Relaxed structures: ZnTe

Shear strain was applied to ZnTe between [110] and [001]. The strain is the decrease of the right angle between them, in hundredths of a radian. Only the atoms relaxed in the strained cells.

ZnTe (F-43m), relaxed in SG4 (VASP):
{"group": "F-43m", "cell": {"a": 6.063}, "sites": [["Te", "4c", 0.25, 0.25, 0.25], ["Zn", "4a", 0, 0, 0]]}

ZnTe (F-43m), +1.12% shear strain between [110] and [001], relaxed in HSE06 (VASP):
{"group": "Cm", "cell": {"a": 7.486, "b": 4.345, "c": 4.345, "beta": 124.84}, "sites": [["Te", "2a", 0.4168, 0, 0.2517], ["Zn", "2a", 0.1668, 0.5, 0.9992]]}

ZnTe (F-43m), +1.12% shear strain between [110] and [001], relaxed in PBEsol (Quantum ESPRESSO):
{"group": "Cm", "cell": {"a": 7.392, "b": 4.29, "c": 4.29, "beta": 124.84}, "sites": [["Te", "2a", 0.4168, 0, 0.2518], ["Zn", "2a", 0.1668, 0.5, 0.9991]]}

ZnTe (F-43m), +1.12% shear strain between [110] and [001], relaxed in r2SCAN (VASP):
{"group": "Cm", "cell": {"a": 7.446, "b": 4.322, "c": 4.322, "beta": 124.84}, "sites": [["Te", "2a", 0.4167, 0, 0.2516], ["Zn", "2a", 0.1669, 0.5, 0.9993]]}

ZnTe (F-43m), +1.12% shear strain between [110] and [001], relaxed in SG4 (VASP):
{"group": "Cm", "cell": {"a": 7.388, "b": 4.288, "c": 4.288, "beta": 124.84}, "sites": [["Te", "2a", 0.4168, 0, 0.2518], ["Zn", "2a", 0.1668, 0.5, 0.9991]]}

ZnTe (F-43m), +2.25% shear strain between [110] and [001], relaxed in HSE06 (VASP):
{"group": "Cm", "cell": {"a": 7.446, "b": 4.345, "c": 4.345, "beta": 124.4}, "sites": [["Te", "2a", 0.4168, 0, 0.253], ["Zn", "2a", 0.1669, 0.5, 0.9979]]}

ZnTe (F-43m), +2.25% shear strain between [110] and [001], relaxed in PBEsol (Quantum ESPRESSO):
{"group": "Cm", "cell": {"a": 7.352, "b": 4.29, "c": 4.29, "beta": 124.41}, "sites": [["Te", "2a", 0.4168, 0, 0.2531], ["Zn", "2a", 0.1669, 0.5, 0.9978]]}

ZnTe (F-43m), +2.25% shear strain between [110] and [001], relaxed in SG4 (VASP):
{"group": "Cm", "cell": {"a": 7.348, "b": 4.288, "c": 4.288, "beta": 124.4}, "sites": [["Te", "2a", 0.4168, 0, 0.2532], ["Zn", "2a", 0.1668, 0.5, 0.9977]]}

ZnTe (F-43m), +3.38% shear strain between [110] and [001], relaxed in HSE06 (VASP):
{"group": "Cm", "cell": {"a": 7.406, "b": 4.345, "c": 4.346, "beta": 123.97}, "sites": [["Te", "2a", 0.4167, 0, 0.2542], ["Zn", "2a", 0.1669, 0.5, 0.9967]]}

ZnTe (F-43m), +3.38% shear strain between [110] and [001], relaxed in PBEsol (Quantum ESPRESSO):
{"group": "Cm", "cell": {"a": 7.313, "b": 4.29, "c": 4.291, "beta": 123.97}, "sites": [["Te", "2a", 0.4167, 0, 0.2545], ["Zn", "2a", 0.1669, 0.5, 0.9964]]}

ZnTe (F-43m), +3.38% shear strain between [110] and [001], relaxed in r2SCAN (VASP):
{"group": "Cm", "cell": {"a": 7.367, "b": 4.322, "c": 4.323, "beta": 123.97}, "sites": [["Te", "2a", 0.4167, 0, 0.2542], ["Zn", "2a", 0.167, 0.5, 0.9967]]}

ZnTe (F-43m), +3.38% shear strain between [110] and [001], relaxed in SG4 (VASP):
{"group": "Cm", "cell": {"a": 7.309, "b": 4.288, "c": 4.289, "beta": 123.97}, "sites": [["Te", "2a", 0.4167, 0, 0.2546], ["Zn", "2a", 0.1669, 0.5, 0.9963]]}

ZnTe (F-43m), +3.38% shear strain between [110] and [001], relaxed in PBEsol+D3(BJ) (GPAW):
{"group": "Cm", "cell": {"a": 7.214, "b": 4.232, "c": 4.233, "beta": 123.97}, "sites": [["Te", "2a", 0.4167, 0, 0.2548], ["Zn", "2a", 0.1669, 0.5, 0.9961]]}
